Relaxed structures from a DFT study of As on Si's site in HfSiO4 (I41/amd)

They can include metastable forms and reference structures, such as a clean host or a free molecule. Learned potentials proposed many of the starting structures, and made any amorphous part.

A periodic cell (AsHf16O64Si15, net moment 1 μB), relaxed in DD-RSH-CAM:
96
Lattice="6.5812 -6.5812 5.9708 6.5812 6.5812 5.9708 -6.5812 -6.5812 5.9708" pbc="T T T"
O 1.183 -1.606 2.621
O -1.219 -1.653 2.662
Si -0.004 -1.625 3.721
Hf 3.336 1.667 3.784
O 3.262 -2.83 4.13
O 3.29 -0.424 4.163
O 0.009 -2.833 4.797
O 0.029 -0.415 4.792
Hf -0.008 -4.928 5.226
Si 3.293 -1.639 5.223
O 4.452 -4.872 5.584
O -4.521 -4.965 5.657
O -2.104 -4.946 5.652
O 2.065 -4.932 5.65
O 2.112 1.633 5.722
O 4.521 1.645 5.663
O 4.504 -1.658 6.293
O 2.096 -1.642 6.302
Si -3.311 -4.932 6.728
Si 3.289 -4.93 6.704
Hf 6.585 -1.662 6.728
Hf 0.006 -1.647 6.698
Hf 6.558 4.891 6.666
Si 3.328 1.639 6.757
O 6.26 -6.217 6.9
O -0.004 -6.136 7.134
O 6.596 -3.79 7.112
O -0.001 -3.731 7.125
O 6.589 0.419 7.147
O 6.582 2.825 7.13
O -3.332 -6.119 7.829
O 3.312 -6.142 7.774
O -3.283 -3.718 7.788
O 3.311 -3.738 7.796
O 3.335 0.429 7.821
O 3.316 2.845 7.826
Hf -3.303 -8.213 8.211
Hf 3.29 -8.231 8.208
As 6.752 -5.107 8.21
Si 0.016 -4.931 8.206
Hf 3.298 -1.653 8.209
Si 6.577 1.63 8.215
O -1.213 -8.219 8.638
O 1.201 -8.226 8.63
O -1.199 -1.671 8.594
O 1.216 -1.691 8.6
O 5.384 -1.667 8.624
O 7.786 -1.667 8.646
O -1.18 -4.936 9.289
O 1.227 -4.943 9.273
O 5.435 -4.949 9.309
O 5.377 1.646 9.296
O 7.782 1.65 9.287
O 7.862 -4.614 9.52
Si -0.002 -8.232 9.707
Hf 3.306 -4.941 9.689
Si 0.006 -1.684 9.663
Si 6.575 -1.644 9.716
Hf 3.292 1.64 9.722
Hf 9.854 1.657 9.696
O 3.274 -9.435 10.135
O 3.285 -7.021 10.113
O 3.303 -2.859 10.127
O 9.913 -2.835 10.121
O 3.288 -0.452 10.117
O 9.871 -0.429 10.125
O 0.013 -0.467 10.698
O -0.002 -9.437 10.782
O 0.008 -7.029 10.785
O 0 -2.876 10.758
O 6.517 -2.806 10.837
O 6.577 -0.42 10.77
Hf -0.039 -11.543 11.139
Si 3.286 -8.222 11.196
Hf 0.019 -4.957 11.194
Si 3.284 -1.648 11.198
Si 9.865 -1.639 11.195
Hf 6.608 -4.898 11.252
O 2.093 -4.944 11.605
O 4.5 -4.934 11.609
O 2.085 -8.221 12.279
O 4.499 -8.209 12.257
O 11.061 -1.687 12.27
O 2.069 -1.646 12.258
O 4.475 -1.617 12.29
O 8.656 -1.645 12.265
Si 3.296 -4.934 12.684
Hf 6.57 -1.627 12.698
O 6.587 -6.146 13.113
O 6.581 -3.726 13.122
O 3.289 -6.136 13.762
O 3.283 -3.724 13.753
Hf 3.296 -8.227 14.184
Si 6.587 -4.941 14.181
O 5.371 -4.936 15.239
O 7.791 -4.942 15.248

A periodic cell (AsHf16O64Si15, charge -1), relaxed in DD-RSH-CAM:
96
Lattice="6.5812 -6.5812 5.9708 6.5812 6.5812 5.9708 -6.5812 -6.5812 5.9708" pbc="T T T"
O 1.179 -1.631 2.606
O -1.229 -1.64 2.667
Si -0.003 -1.615 3.71
Hf 3.29 1.687 3.812
O 3.25 -2.818 4.119
O 3.28 -0.418 4.168
O 0.004 -2.827 4.789
O 0.052 -0.416 4.793
Hf -0.016 -4.921 5.224
Si 3.294 -1.636 5.221
O 4.417 -4.813 5.554
O -4.519 -4.987 5.656
O -2.108 -4.942 5.661
O 2.047 -4.929 5.657
O 4.525 1.648 5.672
O 2.121 1.598 5.779
O 4.506 -1.664 6.289
O 2.103 -1.647 6.303
Hf 6.541 4.936 6.636
Si -3.32 -4.933 6.739
Si 3.285 -4.925 6.698
Hf 6.59 -1.72 6.737
Hf 0.009 -1.638 6.683
O 6.115 -6.251 6.784
Si 3.35 1.629 6.782
O -0.011 -6.134 7.14
O 6.612 -3.823 7.111
O -0.006 -3.731 7.122
O 6.569 2.822 7.121
O 6.588 0.404 7.153
O -3.309 -6.114 7.844
O 3.309 -6.147 7.756
O -3.294 -3.706 7.782
O 3.318 -3.741 7.799
O 3.366 0.418 7.841
O 3.325 2.84 7.845
Hf -3.318 -8.2 8.209
Hf 3.291 -8.232 8.209
As 6.859 -5.216 8.214
Si 0.017 -4.927 8.214
Hf 3.307 -1.662 8.211
Si 6.572 1.628 8.206
O -1.217 -8.221 8.643
O 1.199 -8.227 8.63
O -1.195 -1.678 8.575
O 1.227 -1.724 8.577
O 5.386 -1.675 8.622
O 7.793 -1.663 8.664
O 5.464 -4.962 9.312
O -1.177 -4.926 9.298
O 1.24 -4.943 9.268
O 5.375 1.651 9.297
O 7.779 1.657 9.281
O 7.894 -4.472 9.63
Si 0.017 -1.706 9.637
Si -0.004 -8.235 9.711
Hf 3.364 -4.943 9.686
Si 6.571 -1.64 9.722
Hf 3.283 1.636 9.738
Hf 9.848 1.671 9.688
O 3.269 -9.435 10.141
O 3.282 -7.021 10.109
O 3.309 -2.861 10.132
O 9.949 -2.812 10.113
O 3.293 -0.457 10.116
O 9.875 -0.413 10.136
O 0.053 -0.477 10.639
O -0.004 -2.881 10.747
O -0.005 -9.441 10.781
O 0.01 -7.034 10.787
O 6.573 -0.402 10.762
O 6.461 -2.773 10.866
Hf -0.065 -11.569 11.169
Si 3.283 -8.219 11.195
Hf 0.027 -4.963 11.196
Hf 6.631 -4.87 11.223
Si 3.282 -1.648 11.2
Si 9.858 -1.632 11.196
O 2.098 -4.945 11.605
O 4.505 -4.933 11.613
O 2.086 -8.219 12.281
O 4.499 -8.203 12.25
O 11.039 -1.724 12.278
O 2.064 -1.634 12.252
O 4.464 -1.603 12.301
O 8.64 -1.647 12.256
Si 3.298 -4.932 12.681
Hf 6.555 -1.622 12.703
O 6.589 -6.154 13.12
O 6.583 -3.721 13.129
O 3.285 -3.718 13.749
O 3.289 -6.135 13.761
Hf 3.296 -8.227 14.182
Si 6.59 -4.945 14.182
O 5.366 -4.94 15.234
O 7.8 -4.942 15.241

A periodic cell (AsHf16O64Si15, charge -2, net moment 1 μB), relaxed in DD-RSH-CAM:
96
Lattice="6.5812 -6.5812 5.9708 6.5812 6.5812 5.9708 -6.5812 -6.5812 5.9708" pbc="T T T"
O -1.218 -1.64 2.65
O 1.194 -1.609 2.606
Si 0.001 -1.6 3.697
Hf 3.316 1.69 3.824
O 3.265 -2.82 4.133
O 3.286 -0.419 4.161
O 0.005 -2.821 4.774
O 0.046 -0.422 4.797
Hf -0.03 -4.914 5.228
Si 3.3 -1.631 5.221
O -4.485 -4.977 5.573
O 4.432 -4.843 5.566
O -2.116 -4.928 5.656
O 2.057 -4.927 5.663
O 4.528 1.647 5.672
O 2.117 1.6 5.75
O 4.51 -1.656 6.288
O 2.104 -1.64 6.292
Hf 6.554 4.932 6.613
O 6.254 -6.268 6.735
Si -3.351 -4.952 6.743
Si 3.297 -4.924 6.712
Hf 6.591 -1.751 6.733
Hf 0.013 -1.629 6.672
Si 3.332 1.632 6.765
O -0.013 -6.135 7.136
O 6.642 -3.809 7.082
O -0.009 -3.732 7.11
O 6.574 2.817 7.126
O 6.586 0.394 7.159
O -3.162 -6.155 7.813
O 3.324 -6.149 7.758
O -3.267 -3.712 7.778
O 3.314 -3.725 7.786
O 3.357 0.422 7.826
O 3.325 2.848 7.824
As 7.235 -5.235 8.078
Hf -3.295 -8.205 8.211
Hf 3.303 -8.217 8.207
Si 0.015 -4.926 8.211
Hf 3.309 -1.668 8.208
Si 6.573 1.622 8.205
O -1.206 -8.229 8.637
O 1.208 -8.222 8.627
O -1.196 -1.702 8.563
O 1.228 -1.738 8.558
O 5.388 -1.67 8.625
O 7.797 -1.663 8.66
O -1.179 -4.915 9.297
O 1.22 -4.941 9.27
O 5.375 1.652 9.294
O 7.773 1.656 9.291
O 5.344 -4.847 9.492
O 7.923 -4.447 9.613
Si 0.02 -1.721 9.616
Si 0.005 -8.234 9.704
Hf 3.424 -4.929 9.733
Si 6.576 -1.63 9.716
Hf 3.286 1.642 9.72
Hf 9.846 1.666 9.71
O 3.283 -9.428 10.126
O 3.284 -7.027 10.116
O 3.276 -2.842 10.133
O 9.966 -2.809 10.119
O 3.311 -0.451 10.112
O 9.876 -0.416 10.14
O 0.055 -0.476 10.582
O 0.004 -2.883 10.74
O -0.003 -9.443 10.763
O 0.009 -7.037 10.78
O 6.574 -0.39 10.756
O 6.501 -2.747 10.869
Hf -0.05 -11.575 11.141
Si 3.286 -8.223 11.192
Hf 0.033 -4.969 11.187
Hf 6.555 -4.862 11.151
Si 3.29 -1.639 11.197
Si 9.868 -1.629 11.199
O 2.066 -4.947 11.643
O 4.478 -4.936 11.726
O 4.498 -8.203 12.249
O 2.09 -8.232 12.278
O 11.054 -1.705 12.271
O 2.079 -1.615 12.255
O 4.478 -1.637 12.29
O 8.653 -1.639 12.259
Si 3.249 -4.938 12.73
Hf 6.568 -1.631 12.699
O 6.575 -6.165 13.113
O 6.573 -3.715 13.114
O 3.243 -6.146 13.799
O 3.237 -3.721 13.788
Hf 3.3 -8.239 14.184
Si 6.578 -4.944 14.154
O 5.357 -4.934 15.217
O 7.793 -4.932 15.21

A periodic cell (AsHf16O64Si15, charge -3), relaxed in DD-RSH-CAM:
96
Lattice="6.5812 -6.5812 5.9708 6.5812 6.5812 5.9708 -6.5812 -6.5812 5.9708" pbc="T T T"
O 1.209 -1.658 2.612
O -1.207 -1.624 2.642
Si 0.01 -1.594 3.691
Hf 3.345 1.706 3.829
O 3.278 -2.822 4.142
O 3.297 -0.419 4.176
O -0.017 -2.819 4.774
O 0.049 -0.426 4.8
Si 3.307 -1.634 5.227
Hf -0.118 -4.913 5.255
O -4.523 -4.952 5.474
O 4.416 -4.854 5.573
O -2.21 -4.945 5.69
O 2.027 -4.926 5.67
O 2.12 1.6 5.742
O 4.533 1.646 5.688
O 4.514 -1.665 6.296
O 2.104 -1.643 6.288
Hf 6.569 4.94 6.617
O 6.339 -6.276 6.679
Si 3.273 -4.923 6.713
Hf 6.598 -1.794 6.74
Hf 0.01 -1.626 6.667
Si -3.563 -4.978 6.829
Si 3.324 1.632 6.77
O -0.027 -6.141 7.148
O 6.684 -3.812 7.066
O -0.031 -3.738 7.114
O 6.566 2.809 7.131
O 6.58 0.389 7.168
O -3.074 -6.194 7.837
O 3.314 -6.147 7.761
O -3.201 -3.692 7.796
O 3.293 -3.719 7.781
O 3.35 0.416 7.822
O 3.328 2.857 7.816
As 7.385 -5.266 8.065
Hf -3.276 -8.2 8.221
Hf 3.312 -8.211 8.211
Si 0.006 -4.927 8.216
Hf 3.309 -1.671 8.209
Si 6.565 1.616 8.214
O 1.231 -1.763 8.545
O -1.193 -8.246 8.634
O 1.215 -8.223 8.625
O -1.19 -1.712 8.556
O 5.389 -1.68 8.632
O 7.803 -1.651 8.663
O -1.164 -4.907 9.323
O 1.218 -4.938 9.267
O 5.362 1.651 9.304
O 7.756 1.655 9.303
O 5.291 -4.762 9.522
O 7.997 -4.376 9.585
Si 0.027 -1.732 9.605
Si 0.013 -8.231 9.702
Hf 3.405 -4.924 9.748
Si 6.581 -1.621 9.714
Hf 3.273 1.646 9.739
Hf 9.821 1.664 9.718
O 3.299 -9.413 10.111
O 3.281 -7.023 10.121
O 3.247 -2.841 10.142
O 10.016 -2.793 10.14
O 3.316 -0.459 10.101
O 9.875 -0.408 10.149
O 0.063 -0.47 10.531
O 0.015 -2.88 10.748
O -0.011 -9.438 10.755
O 0.015 -7.033 10.773
O 6.558 -0.385 10.761
O 6.53 -2.738 10.863
Hf -0.054 -11.575 11.119
Hf 6.554 -4.858 11.077
Si 3.292 -8.223 11.193
Hf 0.032 -4.974 11.202
Si 3.295 -1.635 11.197
Si 9.882 -1.614 11.208
O 4.478 -4.959 11.749
O 2.063 -4.948 11.652
O 4.501 -8.187 12.247
O 2.093 -8.249 12.273
O 4.489 -1.665 12.279
O 11.066 -1.677 12.281
O 2.091 -1.589 12.26
O 8.662 -1.635 12.261
Si 3.248 -4.948 12.742
Hf 6.572 -1.639 12.696
O 6.569 -6.178 13.107
O 6.56 -3.719 13.084
O 3.223 -6.154 13.809
O 3.226 -3.726 13.792
Si 6.559 -4.945 14.129
Hf 3.31 -8.26 14.188
O 5.338 -4.929 15.197
O 7.781 -4.914 15.167

A periodic cell (AsHf16O64Si15, atomic moments summing to 0.8 μB), relaxed in r2SCAN:
96
Lattice="6.5812 -6.5812 5.9708 6.5812 6.5812 5.9708 -6.5812 -6.5812 5.9708" pbc="T T T"
O 1.208 -1.623 2.648
O -1.219 -1.62 2.675
Si 0.007 -1.644 3.746
Hf 3.268 1.65 3.723
O 3.293 -2.851 4.142
O 3.277 -0.42 4.154
O 0.004 -2.883 4.801
O 0.069 -0.475 4.874
Hf 0.008 -4.945 5.224
Si 3.297 -1.643 5.226
O -4.461 -5.005 5.575
O -2.054 -4.94 5.648
O 2.091 -4.925 5.649
O 2.068 1.645 5.642
O 4.499 1.653 5.633
O 4.535 -4.903 5.656
O 2.097 -1.679 6.326
O 4.524 -1.646 6.29
Si -3.292 -4.943 6.704
Si 3.311 -4.942 6.729
Hf 0.014 -1.661 6.723
Hf 6.602 -1.593 6.668
Si 3.287 1.644 6.716
Hf 6.575 4.959 6.729
O 6.918 -3.636 6.892
O 0.001 -6.153 7.12
O 6.577 -6.095 7.089
O 0.004 -3.724 7.128
O 6.582 0.457 7.128
O 6.575 2.887 7.146
O 3.279 -6.168 7.791
O -3.312 -6.143 7.802
O -3.316 -3.718 7.775
O 3.34 -3.744 7.834
O 3.301 0.419 7.786
O 3.294 2.857 7.799
Hf -3.299 -8.217 8.211
Hf 3.286 -8.228 8.21
Si -0.018 -4.94 8.204
As 6.403 -4.757 8.21
Hf 3.304 -1.658 8.21
Si 6.586 1.664 8.216
O -1.229 -8.176 8.597
O 1.21 -8.2 8.592
O 1.226 -1.657 8.634
O 5.39 -1.695 8.586
O -1.211 -1.648 8.621
O 7.813 -1.635 8.629
O -1.241 -4.929 9.275
O 1.188 -4.936 9.293
O 7.742 -4.932 9.33
O 5.37 1.641 9.292
O 7.799 1.645 9.3
O 5.282 -5.273 9.527
Si -0.008 -8.188 9.664
Si 6.587 -1.666 9.692
Si 0.002 -1.641 9.705
Hf 3.308 1.632 9.696
Hf 9.874 1.652 9.723
Hf 3.24 -4.956 9.751
O 3.291 -9.455 10.123
O 3.241 -7.027 10.115
O 3.292 -2.879 10.13
O 9.878 -2.861 10.107
O 3.323 -0.452 10.095
O 9.89 -0.423 10.133
O -0.015 -9.418 10.701
O 0 -6.983 10.762
O -0.008 -2.853 10.788
O 6.548 -2.891 10.764
O 0.001 -0.423 10.78
O 6.571 -0.447 10.772
Hf 0.04 -11.493 11.141
Si 3.297 -8.233 11.196
Hf -0.027 -4.911 11.197
Si 3.289 -1.651 11.194
Si 9.877 -1.65 11.195
Hf 6.558 -4.977 11.25
O 2.047 -4.935 11.628
O 4.482 -4.922 11.689
O 2.091 -8.176 12.276
O 4.519 -8.227 12.269
O 8.649 -1.664 12.258
O 11.088 -1.651 12.283
O 2.065 -1.632 12.266
O 4.497 -1.648 12.278
Si 3.252 -4.929 12.726
Hf 6.575 -1.647 12.669
O 6.583 -6.159 13.121
O 6.576 -3.714 13.11
O 3.264 -6.146 13.799
O 3.241 -3.708 13.793
Hf 3.292 -8.222 14.181
Si 6.576 -4.93 14.181
O 7.805 -4.937 15.242
O 5.359 -4.931 15.252

A periodic cell (AsHf16O64Si15, charge -2, atomic moments summing to 0.7 μB), relaxed in r2SCAN:
96
Lattice="6.5812 -6.5812 5.9708 6.5812 6.5812 5.9708 -6.5812 -6.5812 5.9708" pbc="T T T"
O 1.228 -1.773 2.623
O -1.24 -1.676 2.663
Si 0.014 -1.566 3.7
Hf 3.298 1.675 3.821
O 3.28 -2.84 4.122
O 3.253 -0.419 4.162
O -0.008 -2.82 4.792
O 0.046 -0.428 4.883
Hf -0.023 -4.898 5.218
Si 3.287 -1.644 5.223
O 4.407 -4.839 5.547
O -4.527 -4.988 5.647
O -2.102 -4.942 5.67
O 2.025 -4.926 5.66
O 4.534 1.639 5.667
O 2.104 1.591 5.816
O 2.087 -1.665 6.313
O 4.505 -1.638 6.289
Hf 6.535 4.9 6.633
Si -3.335 -4.936 6.749
Si 3.278 -4.93 6.704
Hf 6.579 -1.791 6.706
Hf 0.004 -1.638 6.696
O 6.07 -6.288 6.811
Si 3.359 1.623 6.794
O 6.51 -3.725 6.97
O -0.011 -6.138 7.126
O -0.008 -3.717 7.12
O 6.585 0.4 7.146
O 6.559 2.827 7.114
O 3.312 -6.167 7.758
O -3.326 -6.138 7.849
O -3.291 -3.705 7.799
O 3.318 -3.733 7.801
O 3.377 0.403 7.856
O 3.336 2.849 7.853
Hf -3.311 -8.224 8.21
Hf 3.3 -8.237 8.209
Si 0.026 -4.926 8.215
Hf 3.313 -1.667 8.209
Si 6.57 1.622 8.206
As 6.902 -5.581 8.33
O -1.228 -8.182 8.611
O 1.22 -8.191 8.597
O -1.213 -1.674 8.594
O 1.239 -1.714 8.59
O 5.363 -1.674 8.628
O 7.81 -1.68 8.663
O 5.44 -4.98 9.343
O -1.184 -4.929 9.297
O 1.263 -4.942 9.267
O 5.364 1.656 9.309
O 7.79 1.66 9.286
Si 0.002 -8.198 9.673
Hf 3.401 -4.947 9.685
O 7.916 -4.56 9.658
Si 0.016 -1.686 9.654
Si 6.57 -1.648 9.711
Hf 3.276 1.634 9.744
Hf 9.856 1.662 9.694
O 3.264 -9.449 10.138
O 3.296 -7.017 10.108
O 3.303 -2.875 10.13
O 9.945 -2.834 10.111
O 3.289 -0.447 10.12
O 9.871 -0.411 10.133
O -0.001 -9.437 10.692
O 0.054 -0.457 10.673
O 0.012 -7.001 10.76
O -0.001 -2.891 10.754
O 6.57 -0.394 10.76
O 6.475 -2.79 10.865
Hf -0.071 -11.506 11.241
Si 3.285 -8.224 11.199
Hf 0.034 -4.975 11.202
Hf 6.633 -4.876 11.237
Si 3.276 -1.652 11.198
Si 9.855 -1.642 11.192
O 2.089 -4.946 11.608
O 4.519 -4.934 11.625
O 2.077 -8.223 12.281
O 4.504 -8.215 12.269
O 11.043 -1.757 12.277
O 8.628 -1.652 12.253
O 2.051 -1.635 12.262
O 4.473 -1.613 12.296
Si 3.298 -4.942 12.687
Hf 6.558 -1.615 12.686
O 6.578 -6.16 13.147
O 6.578 -3.698 13.141
O 3.286 -6.155 13.77
O 3.295 -3.717 13.756
Hf 3.285 -8.236 14.182
Si 6.588 -4.933 14.204
O 7.822 -4.93 15.249
O 5.348 -4.929 15.25
